Relaxed structures: YAgGa2Al

In YAgGa2Al, a fraction x of the Ag atoms was replaced by Hg. Every composition used one cell of 10 atoms with 2 of these sites, and the atoms and the lattice relaxed.

YAgGa2Al (F222), relaxed in r2SCAN (our DFT code):
{"group": "F222", "cell": {"a": 5.844, "b": 5.848, "c": 11.076}, "sites": [["Ag", "4c", 0.25, 0.25, 0.25], ["Al", "4d", 0.25, 0.25, 0.75], ["Ga", "8g", 0, 0, 0.3918], ["Y", "4a", 0, 0, 0]]}

YAgGa2Al (F222), relaxed in PBEsol (our DFT code):
{"group": "F222", "cell": {"a": 5.789, "b": 5.792, "c": 11.036}, "sites": [["Ag", "4c", 0.25, 0.25, 0.25], ["Al", "4d", 0.25, 0.25, 0.75], ["Ga", "8g", 0, 0, 0.3922], ["Y", "4a", 0, 0, 0]]}

YAgGa2Al (F222), relaxed in vdW-DF3-opt2 (Quantum ESPRESSO):
{"group": "F222", "cell": {"a": 5.825, "b": 5.828, "c": 11.086}, "sites": [["Ag", "4c", 0.25, 0.25, 0.25], ["Al", "4d", 0.25, 0.25, 0.75], ["Ga", "8g", 0, 0, 0.3923], ["Y", "4a", 0, 0, 0]]}

YAgGa2Al (F222), relaxed in r2SCAN+D3(BJ)-ATM (our DFT code):
{"group": "F222", "cell": {"a": 5.818, "b": 5.822, "c": 11.041}, "sites": [["Ag", "4c", 0.25, 0.25, 0.25], ["Al", "4d", 0.25, 0.25, 0.75], ["Ga", "8g", 0, 0, 0.3919], ["Y", "4a", 0, 0, 0]]}

YAgGa2Al (F222), relaxed in HSE06 (our DFT code):
{"group": "F222", "cell": {"a": 5.862, "b": 5.867, "c": 11.127}, "sites": [["Ag", "4c", 0.25, 0.25, 0.25], ["Al", "4d", 0.25, 0.25, 0.75], ["Ga", "8g", 0, 0, 0.3918], ["Y", "4a", 0, 0, 0]]}

YAgGa2Al (F222), relaxed in HSE12 (our DFT code):
{"group": "F222", "cell": {"a": 5.857, "b": 5.863, "c": 11.116}, "sites": [["Ag", "4c", 0.25, 0.25, 0.25], ["Al", "4d", 0.25, 0.25, 0.75], ["Ga", "8g", 0, 0, 0.3919], ["Y", "4a", 0, 0, 0]]}

Y2AgHgGa4Al2 (C222), relaxed in PBEsol (our DFT code):
{"group": "C222", "cell": {"a": 5.855, "b": 11.061, "c": 5.853}, "sites": [["Ag", "2c", 0, 0.5, 0.5], ["Al", "2b", 0, 0.5, 0], ["Al", "2d", 0, 0, 0.5], ["Ga", "8l", 0.242, 0.3571, 0.2566], ["Hg", "2a", 0, 0, 0], ["Y", "4k", 0.25, 0.25, 0.7518]]}

Y2AgHgGa4Al2 (C222), relaxed in vdW-DF3-opt2 (Quantum ESPRESSO):
{"group": "C222", "cell": {"a": 5.899, "b": 11.114, "c": 5.895}, "sites": [["Ag", "2c", 0, 0.5, 0.5], ["Al", "2b", 0, 0.5, 0], ["Al", "2d", 0, 0, 0.5], ["Ga", "8l", 0.2417, 0.357, 0.2567], ["Hg", "2a", 0, 0, 0], ["Y", "4k", 0.25, 0.25, 0.752]]}

Y2AgHgGa4Al2 (C222), relaxed in r2SCAN+D3(BJ)-ATM (our DFT code):
{"group": "C222", "cell": {"a": 5.889, "b": 11.033, "c": 5.891}, "sites": [["Ag", "2a", 0, 0, 0], ["Al", "2b", 0, 0.5, 0], ["Al", "2d", 0, 0, 0.5], ["Ga", "8l", 0.2424, 0.1424, 0.2439], ["Hg", "2c", 0, 0.5, 0.5], ["Y", "4k", 0.25, 0.25, 0.7485]]}

Y2AgHgGa4Al2 (C222), relaxed in HSE06 (our DFT code):
{"group": "C222", "cell": {"a": 5.933, "b": 11.1, "c": 5.938}, "sites": [["Ag", "2c", 0, 0.5, 0.5], ["Al", "2b", 0, 0.5, 0], ["Al", "2d", 0, 0, 0.5], ["Ga", "8l", 0.2426, 0.3579, 0.2559], ["Hg", "2a", 0, 0, 0], ["Y", "4k", 0.25, 0.25, 0.7516]]}

Y2AgHgGa4Al2 (C222), relaxed in HSE12 (our DFT code):
{"group": "C222", "cell": {"a": 5.929, "b": 11.077, "c": 5.937}, "sites": [["Ag", "2c", 0, 0.5, 0.5], ["Al", "2b", 0, 0.5, 0], ["Al", "2d", 0, 0, 0.5], ["Ga", "8l", 0.2427, 0.3579, 0.2558], ["Hg", "2a", 0, 0, 0], ["Y", "4k", 0.25, 0.25, 0.7515]]}

YHgGa2Al (F222), relaxed in r2SCAN (our DFT code):
{"group": "F222", "cell": {"a": 5.953, "b": 5.962, "c": 11.238}, "sites": [["Al", "4d", 0.25, 0.25, 0.75], ["Ga", "8g", 0, 0, 0.394], ["Hg", "4c", 0.25, 0.25, 0.25], ["Y", "4a", 0, 0, 0]]}

YHgGa2Al (started in F222), relaxed in PBEsol (our DFT code):
{"group": "I-4m2", "cell": {"a": 4.157, "c": 11.32}, "sites": [["Al", "2d", 0, 0.5, 0.75], ["Ga", "4e", 0, 0, 0.3951], ["Hg", "2c", 0, 0.5, 0.25], ["Y", "2a", 0, 0, 0]]}

YHgGa2Al (F222), relaxed in vdW-DF3-opt2 (Quantum ESPRESSO):
{"group": "F222", "cell": {"a": 5.913, "b": 5.917, "c": 11.43}, "sites": [["Al", "4c", 0.25, 0.25, 0.25], ["Ga", "8g", 0, 0, 0.3955], ["Hg", "4d", 0.25, 0.25, 0.75], ["Y", "4a", 0, 0, 0]]}

YHgGa2Al (F222), relaxed in r2SCAN+D3(BJ)-ATM (our DFT code):
{"group": "F222", "cell": {"a": 5.924, "b": 5.933, "c": 11.205}, "sites": [["Al", "4d", 0.25, 0.25, 0.75], ["Ga", "8g", 0, 0, 0.3942], ["Hg", "4c", 0.25, 0.25, 0.25], ["Y", "4a", 0, 0, 0]]}
